Relaxed structures: Ti5Te4

One point defect at a time was put into Ti5Te4: Ti vacancy (12-fold site); Te vacancy. The perfect cell has 27 atoms. Its lattice was held, and the atoms relaxed.

Ti5Te4 (I4/m), relaxed in PBEsol (GPAW):
{"group": "I4/m", "cell": {"a": 10.069, "c": 3.649}, "sites": [["Te", "8h", 0.0559, 0.7185, 0], ["Ti", "2a", 0, 0, 0], ["Ti", "8h", 0.1257, 0.1877, 0.5]]}

A neutral Ti vacancy (12-fold site) in Ti5Te4 (I4/m), 27-atom cell, relaxed in r2SCAN (VASP):
{"group": "I4/m", "cell": {"a": 10.197, "c": 11.271}, "sites": [["Te", "8h", 0.0628, 0.2688, 0], ["Te", "16i", 0.0653, 0.2805, 0.3357], ["Ti", "4e", 0, 0, 0.3444], ["Ti", "8h", 0.1184, 0.8088, 0.5], ["Ti", "16i", 0.1132, 0.8193, 0.1733]]}

A neutral Ti vacancy (12-fold site) in Ti5Te4 (I4/m), 27-atom cell, relaxed in PBEsol (GPAW):
{"group": "I4/m", "cell": {"a": 10.069, "c": 10.948}, "sites": [["Te", "8h", 0.0577, 0.2758, 0], ["Te", "16i", 0.0601, 0.2831, 0.3352], ["Ti", "4e", 0, 0, 0.3428], ["Ti", "8h", 0.1244, 0.8083, 0.5], ["Ti", "16i", 0.1199, 0.8165, 0.1709]]}

A neutral Te vacancy in Ti5Te4 (I4/m), 27-atom cell, relaxed in r2SCAN (VASP):
26
Lattice="5.0983 -5.0983 -5.6353 5.0983 5.0983 -5.6353 5.0983 5.0983 5.6353" pbc="T T T"
Ti 10.161 -0.006 -7.514
Te 9.585 2.826 -7.514
Ti 8.337 1.246 -5.617
Ti 11.4 1.883 -5.605
Te 5.723 2.234 -5.642
Te 12.444 4.481 -5.572
Ti 5.099 5.088 -5.632
Ti 6.302 -3.216 -3.787
Te 7.346 -0.617 -3.82
Ti 7.005 3.864 -3.767
Ti 13.435 6.344 -3.775
Te 9.588 2.859 -3.723
Ti 3.911 3.265 -3.73
Ti 1.927 -1.259 -1.878
Ti 8.3 1.189 -1.878
Ti 11.338 1.793 -1.878
Te 5.722 2.267 -1.878
Te 7.907 5.735 -1.878
Ti 8.955 8.319 -1.878
Te 2.846 0.623 -0.011
Te 9.588 2.859 -0.034
Ti 3.911 3.265 -0.027
Ti 7.005 3.864 0.01
Te 5.723 2.234 1.885
Ti 5.099 5.088 1.875
Te 7.945 5.721 1.889

A neutral Te vacancy in Ti5Te4 (I4/m), 27-atom cell, relaxed in PBEsol (GPAW):
26
Lattice="5.0343 -5.0343 -5.474 5.0343 5.0343 -5.474 5.0343 5.0343 5.474" pbc="T T T"
Ti 10.047 -0.006 -7.299
Te 9.504 2.821 -7.299
Ti 8.221 1.26 -5.456
Te 5.604 2.172 -5.473
Ti 11.317 1.88 -5.448
Te 12.247 4.47 -5.423
Ti 6.282 -3.154 -3.675
Te 7.213 -0.565 -3.701
Ti 13.255 6.294 -3.668
Te 9.506 2.854 -3.615
Ti 3.787 3.197 -3.628
Ti 6.92 3.778 -3.646
Ti 1.905 -1.291 -1.825
Ti 8.17 1.23 -1.825
Ti 11.309 1.857 -1.825
Te 5.591 2.203 -1.825
Te 7.854 5.621 -1.825
Ti 8.795 8.198 -1.825
Te 2.844 0.567 -0.007
Te 9.506 2.854 -0.034
Ti 3.787 3.197 -0.021
Ti 6.92 3.778 -0.003
Te 5.604 2.172 1.824
Ti 5.036 5.03 1.84
Te 7.878 5.601 1.832
Ti 5.036 5.03 5.459
